Crystal record: LaNi2BiSb (P4/nmm)

The starting structure is a calculated one from the Open Quantum Materials Database.

Structure relaxed by r2SCAN in the program VASP. Relaxed separately: PBEsol (VASP) and the machine-learned potential MACE-MPA-0.

Computing times, on virtual CPUs of a shared Intel Xeon server
Method | k-points | One run
r2SCAN (VASP) | 7×7×3 | not given
r2SCAN (GPAW) | 7×7×3 | 70 min on 8 CPUs
PBEsol (VASP) | 7×7×3 | not given
MS-PBEl (VASP) | 7×7×3 | not given
MACE-MPA-0 | n/a | under 1 s on 1 CPU
PBEsol+DMFT (w2dynamics) | 8×8×4 | not given
One run is the wall time to compute the 10-atom cell from scratch, at fixed geometry with those k-points, plus any analysis of its bands, orbitals and charges, which differs between methods. DMFT's k-points and times are for primitive cells, which can have fewer atoms, and one run covers its bands and all the iterations of its loop.

The properties listed below are for a state with no moment on Ni. The density of states is a broadened average over interpolated bands, and can be 20% or more from the value at the Fermi level itself.

The crystal is tetragonal (P4/nmm). Its primitive cell in extended XYZ format, in Å:
10
Lattice="4.5684 0 0 0 4.5684 0 0 0 10.1474" pbc="T T T"
Ni 0 0 0
Ni 2.284 2.284 0
Ni 2.284 0 6.432
Ni 0 2.284 3.715
Sb 2.284 0 8.917
Sb 0 2.284 1.23
La 2.284 0 2.301
La 0 2.284 7.847
Bi 0 0 5.074
Bi 2.284 2.284 5.074

Formation energy (eV/atom): r2SCAN gives −0.614, PBEsol gives −0.605, MACE-MPA-0 gives −0.585
Volume per atom (Å³): r2SCAN gives 21.18, PBEsol gives 20.59, MACE-MPA-0 gives 21.58
Density of states at E_F (states/eV per atom): r2SCAN gives 0.47, PBEsol gives 0.48

It has no band gap in r2SCAN, and the states at the Fermi level are mainly Ni d. Dynamical mean-field theory (PBEsol+DMFT in w2dynamics; U = 8.5 eV and J = 0.93 eV on Ni d; a static U of 2 eV on Sb p; no 4f states) describes the paramagnet at 600 K. Such results depend on U and J, and some true Mott insulators stay metals. The paramagnet is a Fermi liquid. It has a mass enhancement of 1.2 and no large unscreened d moment.

At 0 K, MACE-MPA-0 finds it unstable, with imaginary vibration at the zone centre (down to 51i cm⁻¹).